Relaxed structures: AuSn

In AuSn, one Sn atom in 16 was replaced by Na or Ta. All runs used one cell of 32 atoms, in which the atoms and the lattice relaxed.

AuSn (P63/mmc), relaxed in mBEEF (VASP):
{"group": "P6_3/mmc", "cell": {"a": 4.318, "c": 5.52}, "sites": [["Au", "2a", 0, 0, 0], ["Sn", "2d", "1/3", "2/3", 0.75]]}

Na substituting for Sn in AuSn (P63/mmc), 1 in 16, relaxed in r2SCAN (our DFT code):
{"group": "P-6m2", "cell": {"a": 8.696, "c": 11.206}, "sites": [["Au", "2h", "1/3", "2/3", 0.1246], ["Au", "2h", "1/3", "2/3", 0.3721], ["Au", "6n", 0.3271, 0.1636, 0.3755], ["Au", "6n", 0.3484, 0.1742, 0.1252], ["Na", "1a", 0, 0, 0], ["Sn", "1b", 0, 0, 0.5], ["Sn", "2i", "2/3", "1/3", 0.2663], ["Sn", "3j", 0.0011, 0.5006, 0], ["Sn", "3k", 0.0039, 0.502, 0.5], ["Sn", "6n", 0.1647, 0.3295, 0.2438]]}

Na substituting for Sn in AuSn (P63/mmc), 1 in 16, relaxed in PBEsol (our DFT code):
{"group": "P-6m2", "cell": {"a": 8.656, "c": 11.101}, "sites": [["Au", "2h", "1/3", "2/3", 0.1246], ["Au", "2h", "1/3", "2/3", 0.3724], ["Au", "6n", 0.3275, 0.1637, 0.3755], ["Au", "6n", 0.3484, 0.1742, 0.1253], ["Na", "1a", 0, 0, 0], ["Sn", "1b", 0, 0, 0.5], ["Sn", "2i", "2/3", "1/3", 0.2651], ["Sn", "3j", 0.0013, 0.5007, 0], ["Sn", "3k", 0.0034, 0.5017, 0.5], ["Sn", "6n", 0.1648, 0.3296, 0.2442]]}

Na substituting for Sn in AuSn (P63/mmc), 1 in 16, relaxed in r2SCAN+SOC (our DFT code):
{"group": "P-6m2", "cell": {"a": 8.679, "c": 11.136}, "sites": [["Au", "2h", "1/3", "2/3", 0.1244], ["Au", "2h", "1/3", "2/3", 0.372], ["Au", "6n", 0.3277, 0.1638, 0.3756], ["Au", "6n", 0.3481, 0.174, 0.1253], ["Na", "1a", 0, 0, 0], ["Sn", "1b", 0, 0, 0.5], ["Sn", "2i", "2/3", "1/3", 0.2653], ["Sn", "3j", 0.0006, 0.5003, 0], ["Sn", "3k", 0.0042, 0.5021, 0.5], ["Sn", "6n", 0.1646, 0.3291, 0.2435]]}

Na substituting for Sn in AuSn (P63/mmc), 1 in 16, relaxed in HSE06 (our DFT code):
{"group": "P-6m2", "cell": {"a": 8.704, "c": 11.192}, "sites": [["Au", "2h", "1/3", "2/3", 0.1244], ["Au", "2h", "1/3", "2/3", 0.3722], ["Au", "6n", 0.3254, 0.1627, 0.3755], ["Au", "6n", 0.3505, 0.1752, 0.1256], ["Na", "1a", 0, 0, 0], ["Sn", "1b", 0, 0, 0.5], ["Sn", "2i", "2/3", "1/3", 0.2688], ["Sn", "3j", 0.0014, 0.5007, 0], ["Sn", "3k", 0.0036, 0.5018, 0.5], ["Sn", "6n", 0.1652, 0.3305, 0.2438]]}

Ta substituting for Sn in AuSn (P63/mmc), 1 in 16, relaxed in r2SCAN (our DFT code):
{"group": "P-6m2", "cell": {"a": 8.669, "c": 11.217}, "sites": [["Au", "2h", "1/3", "2/3", 0.1272], ["Au", "2h", "1/3", "2/3", 0.3764], ["Au", "6n", 0.3154, 0.1577, 0.1233], ["Au", "6n", 0.3425, 0.1712, 0.3736], ["Sn", "1b", 0, 0, 0.5], ["Sn", "2i", "2/3", "1/3", 0.2364], ["Sn", "3j", 0.0011, 0.5005, 0], ["Sn", "3k", 0.5017, 0.0034, 0.5], ["Sn", "6n", 0.1651, 0.3303, 0.2489], ["Ta", "1a", 0, 0, 0]]}

Ta substituting for Sn in AuSn (P63/mmc), 1 in 16, relaxed in PBEsol (our DFT code):
{"group": "P-6m2", "cell": {"a": 8.635, "c": 11.096}, "sites": [["Au", "2h", "1/3", "2/3", 0.1268], ["Au", "2h", "1/3", "2/3", 0.3761], ["Au", "6n", 0.3159, 0.1579, 0.1234], ["Au", "6n", 0.3419, 0.1709, 0.3736], ["Sn", "1b", 0, 0, 0.5], ["Sn", "2i", "2/3", "1/3", 0.2367], ["Sn", "3j", 0.0006, 0.5003, 0], ["Sn", "3k", 0.5014, 0.0027, 0.5], ["Sn", "6n", 0.1655, 0.331, 0.2495], ["Ta", "1a", 0, 0, 0]]}

Ta substituting for Sn in AuSn (P63/mmc), 1 in 16, relaxed in r2SCAN+SOC (our DFT code):
{"group": "P-6m2", "cell": {"a": 8.655, "c": 11.148}, "sites": [["Au", "2h", "1/3", "2/3", 0.1271], ["Au", "2h", "1/3", "2/3", 0.3763], ["Au", "6n", 0.3161, 0.1581, 0.1234], ["Au", "6n", 0.3416, 0.1708, 0.3737], ["Sn", "1b", 0, 0, 0.5], ["Sn", "2i", "2/3", "1/3", 0.2369], ["Sn", "3j", 0.0012, 0.5006, 0], ["Sn", "3k", 0.5016, 0.0031, 0.5], ["Sn", "6n", 0.1652, 0.3303, 0.2489], ["Ta", "1a", 0, 0, 0]]}

Ta substituting for Sn in AuSn (P63/mmc), 1 in 16, relaxed in mBEEF (VASP):
{"group": "P-6m2", "cell": {"a": 8.604, "c": 11.021}, "sites": [["Au", "2h", "1/3", "2/3", 0.1266], ["Au", "2h", "1/3", "2/3", 0.376], ["Au", "6n", 0.3165, 0.1583, 0.1234], ["Au", "6n", 0.3416, 0.1708, 0.3736], ["Sn", "1b", 0, 0, 0.5], ["Sn", "2i", "2/3", "1/3", 0.2346], ["Sn", "3j", 0.0002, 0.5001, 0], ["Sn", "3k", 0.501, 0.002, 0.5], ["Sn", "6n", 0.1656, 0.3312, 0.2497], ["Ta", "1a", 0, 0, 0]]}

Ta substituting for Sn in AuSn (P63/mmc), 1 in 16, relaxed in HSE06 (our DFT code):
{"group": "P-6m2", "cell": {"a": 8.677, "c": 11.179}, "sites": [["Au", "2h", "1/3", "2/3", 0.1272], ["Au", "2h", "1/3", "2/3", 0.3763], ["Au", "6n", 0.317, 0.1585, 0.1233], ["Au", "6n", 0.3429, 0.1714, 0.3735], ["Sn", "1b", 0, 0, 0.5], ["Sn", "2i", "2/3", "1/3", 0.2351], ["Sn", "3j", 0.0011, 0.5006, 0], ["Sn", "3k", 0.5017, 0.0034, 0.5], ["Sn", "6n", 0.1648, 0.3295, 0.2483], ["Ta", "1a", 0, 0, 0]]}
